Computed properties of CsTl2NbS4 (I-42m)

This crystal was built from Tl3NbS4 (I-43m) by replacing 33.3% of the Tl by Cs in an ordered pattern.

VASP relaxed the cell in HSE06, with PBE PAW potentials (S, Nb_sv, Cs_sv, Tl_d), a 450 eV cutoff, Gaussian smearing of 0.02 eV, 25% exact exchange screened at 0.2 1/Å, and energies, forces and stresses corrected to twice the k-points along each axis by r2SCAN's change. That geometry also served for MGGAC (VASP). A copy was also relaxed with r2SCAN (VASP) and the machine-learned potential MACE-MPA-0.

Computing times, on virtual CPUs of a shared Intel Xeon server
Method | k-points | One run
HSE06 (VASP) | 3×3×3 | not given
r2SCAN (VASP) | 5×5×5 | not given
MGGAC (VASP) | 5×5×5 | not given
TPSS (VASP) | 5×5×5 | not given
DD-RSH-CAM (VASP) | 3×3×3 | not given
MACE-MPA-0 | n/a | under 1 s on 1 CPU
PBEsol+DMFT (w2dynamics) | 6×6×6 | 15 min on 8 CPUs
One run is the wall time to compute the 8-atom cell from scratch, at fixed geometry with those k-points, plus any analysis of its bands, orbitals and charges, which differs between methods. One run of DD-RSH-CAM (VASP) leaves out the run for its permittivity. Semilocal runs correct the energies, forces and stresses of HSE06 (VASP) for a coarse k-mesh, and a single run's time leaves them out. DMFT's k-points and times are for primitive cells, which can have fewer atoms, and one run covers its bands and all the iterations of its loop.

Spin-orbit coupling is left out of the properties listed below, though the crystal holds Tl. The formation energy's elemental references include the S8 molecule. MGGAC is a meta-GGA whose exchange comes from a model hole and depends on the kinetic energy density alone.

The crystal is tetragonal (I-42m). Its primitive cell in POSCAR format:
CsTl2NbS4
1.0
-3.8967 3.8967 4.2666
3.8967 -3.8967 4.2666
3.8967 3.8967 -4.2666
S Nb Cs Tl
4 1 1 2
Direct
0.3188 0.9745 0
0.9745 0.3188 0
0.6812 0.6812 0.6557
0.0255 0.0255 0.3443
0 0 0
0.5 0.5 0
0.5 0 0.5
0 0.5 0.5

Property | HSE06 | r2SCAN | MACE-MPA-0 | MGGAC
Band gap (eV) | 3.44 | 2.79 | n/a | 3.00
Formation energy (eV/atom) | −0.933 | −1.029 | −0.856 | n/a
Volume per atom (Å³) | 32.39 | 31.71 | 31.92 | n/a
Harmonic-mean hole mass (m_e) | 0.69 | 0.70 | n/a | 0.75

Dynamical mean-field theory (PBEsol+DMFT in w2dynamics; U = 3 eV and J = 0.48 eV on Nb d; a static U of 3 eV on S p) describes the paramagnet at 600 K. Such results depend on U and J, and a gap is typically 0.6 eV off. The paramagnet is an insulator, whose states are 6% Nb d just below the gap and 56% just above. It has a gap of about 2.6 eV and no large unscreened d moment.

At 0 K, PBEsol in the program VASP finds almost no stiffness against one strain.